Relaxed structures: MgZnSiO4

A uniaxial stress strained MgZnSiO4 along [001]. Positive strain is tensile. The atoms and the rest of the lattice relaxed, so that the only stress is the imposed one.

MgZnSiO4 (Imma), -1.2% uniaxial strain along [001], relaxed in PBEsol (VASP):
{"group": "Imma", "cell": {"a": 5.723, "b": 5.812, "c": 8.015}, "sites": [["Mg", "4b", 0, 0, 0.5], ["O", "8h", 0, 0.0158, 0.2442], ["O", "8i", 0.2412, 0.25, 0.0069], ["Si", "4e", 0, 0.25, 0.1239], ["Zn", "4d", 0.25, 0.25, 0.75]]}

MgZnSiO4 (Imma), +1.2% uniaxial strain along [001], relaxed in PBEsol (VASP):
{"group": "Imma", "cell": {"a": 5.686, "b": 5.761, "c": 8.21}, "sites": [["Mg", "4b", 0, 0, 0.5], ["O", "8h", 0, 0.0158, 0.755], ["O", "8i", 0.2402, 0.25, 0.9927], ["Si", "4e", 0, 0.25, 0.8758], ["Zn", "4c", 0.25, 0.25, 0.25]]}

MgZnSiO4 (Imma), +2.4% uniaxial strain along [001], relaxed in PBEsol (VASP):
{"group": "Imma", "cell": {"a": 5.67, "b": 5.739, "c": 8.307}, "sites": [["Mg", "4b", 0, 0, 0.5], ["O", "8h", 0, 0.0157, 0.7549], ["O", "8i", 0.2398, 0.25, 0.9922], ["Si", "4e", 0, 0.25, 0.8757], ["Zn", "4c", 0.25, 0.25, 0.25]]}

MgZnSiO4 (Imma), +2.4% uniaxial strain along [001], other dimensions held, relaxed in PBEsol (VASP):
{"group": "Imma", "cell": {"a": 5.704, "b": 5.786, "c": 8.307}, "sites": [["Mg", "4b", 0, 0, 0.5], ["O", "8h", 0, 0.0161, 0.7555], ["O", "8i", 0.2397, 0.25, 0.9922], ["Si", "4e", 0, 0.25, 0.8758], ["Zn", "4c", 0.25, 0.25, 0.25]]}
